Relaxed structures: In2AlAs3

Films of In2AlAs3 with (10-10) faces were cut to different thicknesses. Each has the bulk's composition, and bare surfaces. The in-plane lattice was held at the bulk's, and all atoms relaxed.

In2AlAs3 (P63mc), relaxed in HSE06:
{"group": "P6_3mc", "cell": {"a": 4.207, "c": 20.784}, "sites": [["Al", "2b", "1/3", "2/3", 0.3333], ["As", "2b", "1/3", "2/3", 0.1245], ["As", "2b", "1/3", "2/3", 0.4519], ["As", "2b", "1/3", "2/3", 0.7979], ["In", "2b", "1/3", "2/3", 0.6703], ["In", "2b", "1/3", "2/3", 0.9977]]}

The (10-10) surface of In2AlAs3 (P63mc), 3.6 Å film, relaxed in HSE06:
12
Lattice="4.2066 0 0 0 20.7843 0 0 0 14.2107" pbc="T T F"
As 2.103 18.405 5.987
As 2.103 11.485 6.065
As 2.103 4.339 6.458
In 0 17.145 6.826
In 0 10.287 6.975
Al 0 3.28 7.147
Al 2.103 13.672 7.063
In 2.103 20.679 7.235
In 2.103 6.753 7.385
As 0 14.731 7.752
As 0 1.093 8.146
As 0 8.013 8.223

The (10-10) surface of In2AlAs3 (P63mc), 3.6 Å film, relaxed in PBEsol:
12
Lattice="4.1928 0 0 0 20.7239 0 0 0 14.2107" pbc="T T F"
As 2.096 11.444 6.036
As 2.096 18.357 5.964
As 2.096 4.328 6.446
In 0 17.097 6.821
In 0 10.255 6.973
Al 2.096 13.632 7.048
Al 0 3.27 7.163
In 2.096 20.617 7.238
In 2.096 6.735 7.39
As 0 14.69 7.764
As 0 1.082 8.174
As 0 7.995 8.247

The (10-10) surface of In2AlAs3 (P63mc), 3.6 Å film, relaxed in r2SCAN:
12
Lattice="4.2035 0 0 0 20.8023 0 0 0 14.2107" pbc="T T F"
As 2.102 18.416 6.002
As 2.102 11.499 6.077
As 2.102 4.337 6.466
In 0 17.162 6.847
In 0 10.298 6.98
Al 0 3.285 7.145
Al 2.102 13.686 7.066
In 2.102 20.699 7.231
In 2.102 6.76 7.364
As 0 14.739 7.745
As 0 1.098 8.133
As 0 8.015 8.209

The (10-10) surface of In2AlAs3 (P63mc), 7.3 Å film, relaxed in HSE06:
24
Lattice="4.2066 0 0 0 20.7843 0 0 0 17.8428" pbc="T T F"
As 2.103 11.453 6.147
As 2.103 18.099 6.117
As 2.103 4.146 6.356
In 2.103 6.597 7.047
In 2.103 20.499 6.998
Al 2.103 13.583 7.192
In 0 10.694 7.528
Al 0 3.59 7.593
In 0 17.457 7.571
As 0 1.065 7.71
As 0 7.971 7.71
As 0 14.726 7.833
As 0 4.334 10.009
As 0 11.457 10.133
As 0 18.363 10.132
Al 0 13.982 10.25
In 0 0.302 10.315
In 0 7.065 10.272
Al 2.103 3.191 10.651
In 2.103 10.107 10.845
In 2.103 16.989 10.796
As 2.103 14.538 11.486
As 2.103 1.061 11.696
As 2.103 7.707 11.726

The (10-10) surface of In2AlAs3 (P63mc), 7.3 Å film, relaxed in PBEsol:
24
Lattice="4.1928 0 0 0 20.7239 0 0 0 17.8428" pbc="T T F"
As 2.096 18.03 6.122
As 2.096 11.397 6.157
As 2.096 4.124 6.366
In 2.096 20.42 7.026
In 2.096 6.566 7.085
Al 2.096 13.528 7.214
Al 0 3.601 7.624
In 0 10.68 7.567
In 0 17.421 7.595
As 0 1.076 7.691
As 0 7.963 7.707
As 0 14.698 7.813
As 0 4.336 10.029
As 0 18.325 10.136
In 0 7.059 10.248
As 0 11.438 10.152
Al 0 13.963 10.219
In 0 0.318 10.276
Al 2.096 3.166 10.629
In 2.096 10.058 10.817
In 2.096 16.928 10.758
As 2.096 14.486 11.477
As 2.096 1.035 11.686
As 2.096 7.668 11.721

The (10-10) surface of In2AlAs3 (P63mc), 7.3 Å film, relaxed in r2SCAN:
24
Lattice="4.2035 0 0 0 20.8023 0 0 0 17.8428" pbc="T T F"
As 2.102 18.108 6.125
As 2.102 11.47 6.156
As 2.102 4.148 6.371
In 2.102 6.603 7.043
In 2.102 20.511 6.995
Al 2.102 13.605 7.181
In 0 10.705 7.534
Al 0 3.586 7.599
In 0 17.47 7.584
As 0 1.066 7.7
As 0 7.984 7.698
As 0 14.739 7.827
As 0 4.337 10.016
As 0 11.467 10.143
As 0 18.385 10.145
Al 0 13.987 10.244
In 0 0.304 10.308
In 0 7.068 10.259
Al 2.102 3.204 10.662
In 2.102 10.11 10.847
In 2.102 17.004 10.8
As 2.102 14.549 11.472
As 2.102 1.069 11.687
As 2.102 7.706 11.717

The (10-10) surface of In2AlAs3 (P63mc), 10.9 Å film, relaxed in HSE06:
36
Lattice="4.2066 0 0 0 20.7843 0 0 0 21.4749" pbc="T T F"
As 2.103 11.427 6.121
As 2.103 18.052 6.072
As 2.103 4.092 6.444
In 2.103 20.453 6.942
In 2.103 6.562 7.017
Al 2.103 13.528 7.206
In 0 10.68 7.52
In 0 17.402 7.527
As 0 1.031 7.648
As 0 7.956 7.649
Al 0 3.563 7.695
As 0 14.693 7.86
As 0 4.282 10.095
In 0 6.959 10.149
As 0 11.455 10.079
As 0 18.251 10.054
In 0 0.113 10.165
Al 0 13.929 10.246
Al 2.103 3.537 11.228
In 2.103 10.505 11.31
In 2.103 17.352 11.326
As 2.103 1.063 11.395
As 2.103 7.859 11.421
As 2.103 14.674 11.38
As 2.103 4.301 13.615
As 2.103 11.423 13.827
Al 2.103 13.955 13.78
As 2.103 18.348 13.826
In 2.103 7.01 13.948
In 2.103 0.288 13.955
Al 0 3.136 14.269
In 0 10.06 14.533
In 0 16.954 14.458
As 0 14.484 15.031
As 0 1.035 15.354
As 0 7.66 15.403

The (10-10) surface of In2AlAs3 (P63mc), 10.9 Å film, relaxed in PBEsol:
36
Lattice="4.1928 0 0 0 20.7239 0 0 0 21.4749" pbc="T T F"
As 2.096 11.372 6.133
As 2.096 17.985 6.081
As 2.096 4.069 6.444
In 2.096 20.373 6.98
In 2.096 6.53 7.058
Al 2.096 13.468 7.243
In 0 17.354 7.546
As 0 1.038 7.643
In 0 10.657 7.552
Al 0 3.566 7.71
As 0 7.944 7.656
As 0 14.657 7.864
In 0 0.117 10.15
As 0 4.279 10.099
In 0 6.948 10.142
As 0 11.43 10.094
As 0 18.202 10.056
Al 0 13.903 10.245
Al 2.096 3.541 11.23
In 2.096 10.479 11.325
In 2.096 17.31 11.333
As 2.096 1.068 11.381
As 2.096 7.84 11.419
As 2.096 14.641 11.375
As 2.096 4.295 13.611
As 2.096 11.4 13.832
Al 2.096 13.928 13.765
As 2.096 18.306 13.819
In 2.096 0.295 13.923
In 2.096 6.992 13.929
Al 0 3.106 14.231
In 0 16.892 14.417
In 0 10.011 14.495
As 0 14.431 15.031
As 0 1.01 15.342
As 0 7.623 15.394

The (10-10) surface of In2AlAs3 (P63mc), 10.9 Å film, relaxed in r2SCAN:
36
Lattice="4.2035 0 0 0 20.8023 0 0 0 21.4749" pbc="T T F"
As 2.102 11.442 6.13
As 2.102 18.064 6.076
As 2.102 4.094 6.459
In 2.102 20.465 6.943
In 2.102 6.567 7.019
Al 2.102 13.55 7.194
In 0 10.69 7.527
In 0 17.414 7.534
As 0 1.033 7.643
As 0 7.968 7.643
Al 0 3.559 7.701
As 0 14.706 7.854
As 0 4.283 10.1
In 0 6.964 10.142
As 0 11.469 10.086
As 0 18.267 10.059
In 0 0.111 10.161
Al 0 13.941 10.242
Al 2.102 3.54 11.233
In 2.102 10.512 11.314
In 2.102 17.365 11.333
As 2.102 1.068 11.389
As 2.102 7.866 11.416
As 2.102 14.685 11.375
As 2.102 4.305 13.621
As 2.102 11.434 13.832
Al 2.102 13.96 13.774
As 2.102 18.37 13.832
In 2.102 0.289 13.948
In 2.102 7.013 13.941
Al 0 3.149 14.281
In 0 10.064 14.532
In 0 16.968 14.456
As 0 14.496 15.016
As 0 1.041 15.345
As 0 7.663 15.399
